Relaxed structures: KSbO3

In KSbO3, every K atom was replaced by Ag or Tl. Each began in the structure of KSbO3, and the atoms and the lattice relaxed within its symmetry.

KSbO3 (R-3), relaxed in r2SCAN (VASP):
{"group": "R-3", "cell": {"a": 5.396, "c": 18.311}, "sites": [["K", "6c", 0, 0, 0.3581], ["O", "18f", 0.0049, 0.6049, 0.4378], ["Sb", "6c", 0, 0, 0.164]]}

KSbO3 (R-3), relaxed in LDA (SIESTA):
{"group": "R-3", "cell": {"a": 5.426, "c": 17.691}, "sites": [["K", "6c", 0, 0, 0.3587], ["O", "18f", 0.0069, 0.4017, 0.4343], ["Sb", "6c", 0, 0, 0.163]]}

AgSbO3 (R-3), unstable to distortion according to a learned potential, relaxed in LDA (SIESTA) (doubtful: it relaxed to a cell whose proportions differ from the given one's by over 8%):
{"group": "R-3", "cell": {"a": 5.415, "c": 15.61}, "sites": [["Ag", "6c", 0, 0, 0.3686], ["O", "18f", 0.0103, 0.3916, 0.4266], ["Sb", "6c", 0, 0, 0.1608]]}

TlSbO3 (R-3), relaxed in PBEsol (Quantum ESPRESSO):
{"group": "R-3", "cell": {"a": 5.364, "c": 21.315}, "sites": [["O", "18f", 0.0002, 0.3821, 0.4473], ["Sb", "6c", 0, 0, 0.1665], ["Tl", "6c", 0, 0, 0.3775]]}

TlSbO3 (R-3), relaxed in LDA (SIESTA) (doubtful: it relaxed to a cell whose proportions differ from the given one's by over 8%):
{"group": "R-3", "cell": {"a": 5.392, "c": 19.851}, "sites": [["O", "18f", 0.0011, 0.6148, 0.4426], ["Sb", "6c", 0, 0, 0.166], ["Tl", "6c", 0, 0, 0.37]]}

TlSbO3 (R-3), held on the lattice of KSbO3, relaxed in r2SCAN (VASP):
{"group": "R-3", "cell": {"a": 5.396, "c": 18.308}, "sites": [["O", "18f", 0.0008, 0.6103, 0.4399], ["Sb", "6c", 0, 0, 0.1655], ["Tl", "6c", 0, 0, 0.3633]]}

TlSbO3 (R-3), held on the lattice of KSbO3, relaxed in PBEsol (Quantum ESPRESSO):
{"group": "R-3", "cell": {"a": 5.425, "c": 18.199}, "sites": [["O", "18f", 0.0012, 0.3915, 0.4386], ["Sb", "6c", 0, 0, 0.1654], ["Tl", "6c", 0, 0, 0.3633]]}

TlSbO3 (R-3), held on the lattice of KSbO3, relaxed in LDA (SIESTA):
{"group": "R-3", "cell": {"a": 5.426, "c": 17.691}, "sites": [["O", "18f", 0.0027, 0.3963, 0.4358], ["Sb", "6c", 0, 0, 0.1644], ["Tl", "6c", 0, 0, 0.3628]]}
